Relaxed structures: WO3

In WO3, one W atom in 8 (site 2 of 2) was replaced by Si, Se or Y. All runs used one cell of 32 atoms, in which the atoms and the lattice relaxed.

WO3 (P21/c), relaxed in r2SCAN+rVV10:
{"group": "P2_1/c", "cell": {"a": 7.42, "b": 7.348, "c": 10.433, "beta": 133.65}, "sites": [["O", "4e", 0.0138, 0.2475, 0.7992], ["O", "4e", 0.2133, 0.0443, 0.7166], ["O", "4e", 0.2208, 0.0413, 0.2156], ["O", "4e", 0.2816, 0.5432, 0.4928], ["O", "4e", 0.2933, 0.5419, 0.0051], ["O", "4e", 0.4887, 0.7476, 0.7872], ["W", "4e", 0.0494, 0.0131, 0.2786], ["W", "4e", 0.4971, 0.0065, 0.2217]]}

Si substituting for W (site 2 of 2) in WO3 (P21/c), 1 in 8, spin-polarized, relaxed in r2SCAN:
32
Lattice="0.0368 7.2941 0.0286 0.096 0.0283 7.6217 7.4166 0.0365 -0.0225" pbc="T T T"
O 5.569 0.366 0.034
O 1.536 3.695 0.039
O 1.861 0.029 0.086
O 3.714 3.664 1.511
W 5.511 3.662 1.603
O 5.592 5.531 1.553
Si 1.898 0.025 1.857
O 1.94 1.767 1.868
O 1.944 5.57 1.906
O 0.113 0.033 1.959
O 3.693 7.309 1.982
W 1.822 3.674 2.11
O 5.501 1.859 2.229
O 7.418 3.689 2.186
W 5.787 7.314 2.157
O 1.864 0.034 3.72
O 5.286 3.998 3.747
O 2.194 3.65 3.843
O 5.684 6.965 3.876
O 5.923 1.859 5.343
W 5.74 3.669 5.412
O 7.496 4.068 5.379
W 2.015 0.079 5.478
O 3.786 0.397 5.622
O 1.521 1.856 5.75
O 2.276 5.53 5.788
O 7.523 7.011 5.785
O 3.788 3.341 6
W 2.027 3.679 5.95
W 5.752 7.264 5.979
O 5.307 5.488 6.079
O 5.994 3.381 7.544

Si substituting for W (site 2 of 2) in WO3 (P21/c), 1 in 8, spin-polarized, relaxed in PBEsol:
32
Lattice="0.0304 7.3956 0.0246 0.0848 0.0249 7.4963 7.3891 0.0307 -0.0327" pbc="T T T"
O 5.552 0.342 0.007
O 1.512 3.736 0.043
O 1.863 0.05 0.064
O 3.683 3.69 1.483
O 5.583 5.582 1.525
W 5.499 3.743 1.612
Si 1.882 0.042 1.82
O 0.074 0.022 1.9
O 3.646 0.026 1.852
O 1.869 1.802 1.853
O 1.879 5.628 1.913
W 5.616 0.062 2.006
W 1.805 3.787 2.039
O 5.523 1.897 2.181
O 7.374 3.734 2.187
O 1.887 0.045 3.667
O 5.238 4.015 3.686
O 2.218 3.684 3.789
O 5.582 7.077 3.795
O 5.921 1.844 5.237
O 0.09 4.06 5.303
W 5.733 3.63 5.352
W 1.958 0.136 5.472
O 3.772 0.378 5.588
O 1.541 1.909 5.617
O 2.283 5.6 5.676
O 0.109 7.055 5.694
W 2.046 3.791 5.805
W 5.678 7.283 5.799
O 3.797 3.376 5.931
O 5.308 5.528 5.966
O 5.98 3.422 7.412

Si substituting for W (site 2 of 2) in WO3 (P21/c), 1 in 8, spin-polarized, relaxed in r2SCAN+rVV10:
32
Lattice="0.081 7.2563 0.0663 0.1138 0.0684 7.5294 7.3414 0.0814 -0.0039" pbc="T T T"
O 5.3 0.451 0.046
O 1.474 3.771 0.075
O 2.148 7.255 0.138
O 3.699 3.697 1.446
O 5.59 5.548 1.541
W 5.49 3.688 1.616
O 0.112 0.093 1.721
Si 1.884 0.049 1.832
O 1.972 1.78 1.801
O 1.948 5.563 1.978
W 1.839 3.668 2.114
O 3.7 7.272 2.201
W 5.786 7.329 2.164
O 5.426 1.896 2.285
O 7.365 3.695 2.274
O 1.649 0.12 3.671
O 5.194 4.063 3.732
O 2.266 3.575 3.835
O 5.884 6.936 3.876
O 5.925 1.909 5.268
O 7.462 4.149 5.293
W 1.985 0.12 5.407
O 3.76 0.457 5.357
W 5.715 3.716 5.377
O 2.345 5.536 5.672
O 1.505 1.884 5.79
W 2.044 3.698 5.91
O 3.798 3.335 6.031
O 7.506 7.031 5.97
W 5.725 7.294 5.964
O 5.264 5.521 6.069
O 6.049 3.409 7.485

Si substituting for W (site 2 of 2) in WO3 (P21/c), 1 in 8, spin-polarized, relaxed in HSE06 (doubtful):
32
Lattice="0.0188 7.2837 0.0147 0.0823 0.0133 7.6856 7.4802 0.018 -0.0368" pbc="T T T"
O 5.647 0.283 0.022
O 1.648 3.659 0.015
O 1.856 0.021 0.107
O 3.743 3.647 1.618
W 5.522 3.643 1.6
O 5.612 5.512 1.603
Si 1.909 0.013 1.886
O 1.944 1.76 1.898
O 1.95 5.547 1.909
O 0.123 0.015 2.004
O 3.705 7.289 1.972
W 1.8 3.653 2.122
O 7.471 3.664 2.075
O 5.564 1.825 2.155
W 5.86 7.283 2.158
O 1.903 0.017 3.754
O 5.418 3.922 3.756
O 2.089 3.645 3.857
O 5.718 7.009 3.874
O 5.883 1.837 5.444
W 5.771 3.663 5.444
W 2.048 0.05 5.497
O 7.527 3.968 5.482
O 3.799 0.311 5.687
O 1.566 1.824 5.786
O 2.173 5.506 5.817
O 7.554 7.037 5.789
O 3.784 3.383 5.938
W 2.025 3.643 5.985
O 5.361 5.47 6.029
W 5.805 7.257 6.009
O 5.905 3.407 7.59

Se substituting for W (site 2 of 2) in WO3 (P21/c), 1 in 8, relaxed in r2SCAN:
32
Lattice="0.0053 7.317 0.0089 0.1627 0.0101 7.6845 7.2508 0.0053 0.0464" pbc="T T T"
O 5.721 0.287 0.094
O 1.501 3.941 0.089
O 1.472 6.967 0.095
O 2.166 1.762 1.546
Se 1.957 0.097 1.582
O 3.625 3.907 1.608
O 3.601 6.923 1.64
W 5.472 3.665 1.652
O 5.77 5.502 1.681
W 5.572 0.029 2.221
O 5.141 1.822 2.179
O 7.26 3.34 2.239
W 1.826 3.77 2.214
O 0.128 0.297 2.25
O 1.577 5.544 2.333
O 5.207 3.958 3.809
O 2.222 0.331 3.853
O 2.157 3.391 3.89
O 5.266 7.039 3.925
O 5.841 1.838 5.429
W 5.569 3.622 5.485
O 0.125 4.054 5.465
O 0.125 7.029 5.527
W 1.99 7.299 5.536
O 2.307 5.503 5.563
O 3.746 0.405 6.105
O 1.546 1.848 6.056
O 3.749 3.369 6.08
W 1.915 3.626 6.071
O 5.259 5.494 6.147
W 5.575 7.272 6.099
O 5.9 3.373 7.642

Se substituting for W (site 2 of 2) in WO3 (P21/c), 1 in 8, relaxed in r2SCAN+rVV10:
32
Lattice="0.0134 7.2478 0.0146 0.187 0.0163 7.5574 7.1778 0.0133 0.0702" pbc="T T T"
O 5.709 0.369 0.112
O 1.417 3.939 0.106
O 1.457 6.88 0.105
O 2.149 1.756 1.499
O 3.604 3.903 1.509
Se 1.885 0.071 1.62
W 5.429 3.664 1.633
O 5.785 5.468 1.612
O 3.597 6.869 1.61
W 5.462 0.051 2.198
O 0.135 0.313 2.24
O 5.063 1.832 2.237
W 1.817 3.695 2.18
O 7.19 3.299 2.32
O 1.593 5.5 2.334
O 2.239 0.354 3.762
O 2.226 3.32 3.842
O 5.1 4.005 3.763
O 5.192 6.917 3.9
O 5.828 1.827 5.273
O 0.153 4.059 5.311
W 5.527 3.603 5.412
O 0.158 6.908 5.401
O 2.374 5.447 5.458
W 2.012 7.232 5.466
O 3.728 0.459 6.041
O 1.493 1.827 5.975
W 1.908 3.595 5.973
W 5.56 7.217 6.018
O 3.738 3.296 6.06
O 5.213 5.448 6.152
O 5.947 3.285 7.523

Y substituting for W (site 2 of 2) in WO3 (P21/c), 1 in 8, spin-polarized, relaxed in r2SCAN:
32
Lattice="0.0611 7.731 0.0555 0.1639 0.0561 7.6229 7.7133 0.0607 0.0427" pbc="T T T"
O 1.824 3.543 0.112
O 5.835 4.007 0.098
O 4.289 0.288 1.32
O 2.42 5.557 1.519
Y 2.153 0.045 1.743
W 5.693 4.171 1.894
O 6.219 2.123 1.978
O 3.908 3.832 2.013
O 7.762 7.483 1.998
W 6.029 0.353 2.051
O 7.775 4.289 2.114
O 5.674 5.908 2.069
O 1.842 2.112 2.315
W 1.802 3.869 2.264
O 5.616 0.198 3.826
O 5.846 3.898 3.91
O 2.034 4.207 4.014
O 2.438 7.531 3.966
O 2.131 1.976 5.544
O 7.786 7.807 5.453
W 1.833 7.542 5.637
W 6.064 3.743 5.698
O 5.978 5.848 5.729
O 5.809 1.987 5.821
O 7.835 3.822 5.794
W 5.745 7.605 5.83
O 3.987 3.994 5.934
W 2.218 3.781 6.005
O 4.003 7.624 5.988
O 1.891 5.805 6.12
O 1.861 0.655 7.265
O 6.201 7.815 7.657

Y substituting for W (site 2 of 2) in WO3 (P21/c), 1 in 8, spin-polarized, relaxed in PBEsol:
32
Lattice="-0.0013 7.7485 0.0007 0.0897 0.0006 7.757 7.795 -0.0019 -0.0334" pbc="T T T"
O 5.8 3.875 0.005
O 2.126 5.614 1.72
O 4.207 7.505 1.709
Y 2.053 0.016 1.844
O 2.183 2.168 1.779
W 5.702 4.013 1.797
O 7.686 7.623 1.751
O 5.86 1.994 1.996
O 7.748 3.885 1.977
O 3.93 3.951 2.011
O 5.887 5.808 1.972
W 5.965 0.189 2.118
W 1.756 3.891 2.136
O 5.898 0.032 3.919
O 1.919 3.896 3.941
O 5.879 3.877 3.893
O 2.158 0.166 3.995
W 6.049 3.716 5.674
W 1.794 7.588 5.717
O 5.882 1.928 5.803
O 1.967 1.972 5.785
O 3.944 3.882 5.846
O 7.825 3.852 5.805
O 1.932 5.78 5.82
O 3.962 7.678 5.818
O 7.795 7.729 5.76
O 5.896 5.792 5.854
W 5.746 7.583 5.948
W 2.16 3.766 5.962
O 2.223 0.289 7.456
O 5.922 0.06 7.729
O 1.958 3.832 7.741

Y substituting for W (site 2 of 2) in WO3 (P21/c), 1 in 8, spin-polarized, relaxed in r2SCAN+rVV10:
32
Lattice="0.1081 7.5814 0.0885 0.2654 0.0884 7.5368 7.5417 0.1072 0.1485" pbc="T T T"
O 1.69 3.377 0.191
O 5.825 4.134 0.165
O 4.281 0.57 1.221
O 2.507 5.437 1.427
Y 2.239 0.056 1.79
O 6.299 2.168 1.941
O 3.885 3.674 1.985
W 5.646 4.181 1.956
O 0.177 7.209 1.998
W 5.968 0.428 2.081
O 5.464 5.904 2.244
W 1.838 3.815 2.319
O 7.651 4.398 2.302
O 1.75 2.063 2.488
O 5.448 0.395 3.846
O 5.706 3.757 3.943
O 2.158 4.252 4.022
O 2.623 7.246 4.002
O 7.623 0.301 5.287
O 2.344 1.925 5.507
O 6.075 5.803 5.591
W 1.896 7.416 5.611
W 5.979 3.729 5.721
O 7.767 3.665 5.751
W 5.728 7.531 5.848
O 5.628 1.996 5.988
W 2.239 3.668 6.008
O 3.992 4.096 6.036
O 4.003 7.395 6.141
O 1.761 5.719 6.163
O 1.682 0.648 7.293
O 6.314 7.584 7.664
